Relaxed structures: SiC

One point defect at a time was put into SiC: C vacancy (site 2 of 5); C vacancy (site 4 of 5); H interstitial. The perfect cell has 40 atoms. Its lattice was held, and the atoms relaxed.

A neutral C vacancy (site 2 of 5) in SiC (R3m), 40-atom cell, relaxed in PBEsol (VASP):
{"group": "R3m", "cell": {"a": 6.16, "c": 37.794}, "sites": [["C", "3a", 0, 0, 0.1001], ["C", "3a", 0, 0, 0.3668], ["C", "3a", 0, 0, 0.4996], ["C", "3a", 0, 0, 0.6333], ["C", "9b", 0.0001, 0.5, 0.5002], ["C", "9b", 0.0001, 0.5001, 0.6334], ["C", "9b", 0.1667, 0.3334, 0.6999], ["C", "9b", 0.1668, 0.3337, 0.4334], ["C", "9b", 0.1686, 0.3373, 0.2329], ["Si", "3a", 0, 0, 0.05], ["Si", "3a", 0, 0, 0.3166], ["Si", "3a", 0, 0, 0.4497], ["Si", "3a", 0, 0, 0.5835], ["Si", "3a", 0, 0, 0.8513], ["Si", "9b", 0.0011, 0.5005, 0.4501], ["Si", "9b", 0.1667, 0.3334, 0.65], ["Si", "9b", 0.1667, 0.3335, 0.3833], ["Si", "9b", 0.1669, 0.3337, 0.1829], ["Si", "9b", 0.1723, 0.3447, 0.917]]}

A neutral C vacancy (site 4 of 5) in SiC (R3m), 40-atom cell, relaxed in PBEsol (VASP):
{"group": "R3m", "cell": {"a": 6.16, "c": 37.794}, "sites": [["C", "3a", 0, 0, 0.1335], ["C", "3a", 0, 0, 0.4003], ["C", "3a", 0, 0, 0.6], ["C", "3a", 0, 0, 0.9998], ["C", "9b", 0.1667, 0.3335, 0.7336], ["C", "9b", 0.1668, 0.3337, 0.3332], ["C", "9b", 0.1669, 0.3337, 0.9331], ["C", "9b", 0.167, 0.334, 0.467], ["C", "9b", 0.1685, 0.337, 0.1995], ["Si", "3a", 0, 0, 0.0835], ["Si", "3a", 0, 0, 0.35], ["Si", "3a", 0, 0, 0.5501], ["Si", "3a", 0, 0, 0.8186], ["Si", "3a", 0, 0, 0.9497], ["Si", "9b", 0.0003, 0.5001, 0.3501], ["Si", "9b", 0.0006, 0.5003, 0.9499], ["Si", "9b", 0.1671, 0.3341, 0.1497], ["Si", "9b", 0.1673, 0.3345, 0.4169], ["Si", "9b", 0.1699, 0.3397, 0.883]]}

A neutral H interstitial in SiC (R3m), 40-atom cell, relaxed in PBEsol (VASP):
41
Lattice="6.1603 0 0 3.0802 -5.335 0 0 -3.5567 -12.598" pbc="T T T"
C 3.042 -3.566 -12.596
Si 7.686 -6.295 -10.758
Si 6.081 -3.515 -10.757
Si 4.594 -6.226 -10.715
Si 3.059 -3.556 -10.713
C 3.062 -7.111 -10.077
C 6.126 -7.128 -10.078
C 1.422 -4.5 -10.06
C 4.578 -4.449 -10.079
H 6.694 -5.023 -9.454
Si 3.087 -7.096 -8.171
Si 6.167 -7.077 -8.173
Si 4.643 -4.438 -8.173
Si 1.581 -4.408 -8.072
C 4.625 -6.208 -7.557
C 7.717 -6.203 -7.547
C 3.122 -3.519 -7.543
C 6.175 -3.533 -7.548
Si 4.62 -6.211 -5.665
Si 7.705 -6.212 -5.656
Si 6.162 -3.539 -5.657
Si 3.09 -3.537 -5.648
C 3.082 -5.319 -5.04
C 6.16 -5.322 -5.046
C 1.543 -2.653 -5.04
C 4.625 -2.651 -5.034
Si 3.074 -5.325 -3.159
Si 6.151 -5.327 -3.163
Si 1.534 -2.658 -3.159
Si 4.616 -2.657 -3.156
C 4.614 -4.436 -2.53
C 7.689 -4.439 -2.534
C 3.074 -1.769 -2.53
C 6.155 -1.768 -2.528
Si 7.668 -4.451 -0.652
Si 4.598 -4.442 -0.647
Si 3.061 -1.78 -0.647
Si 6.141 -1.776 -0.646
C 9.214 -5.329 -0.02
C 4.601 -2.666 -0.002
C 7.681 -2.674 -0.02
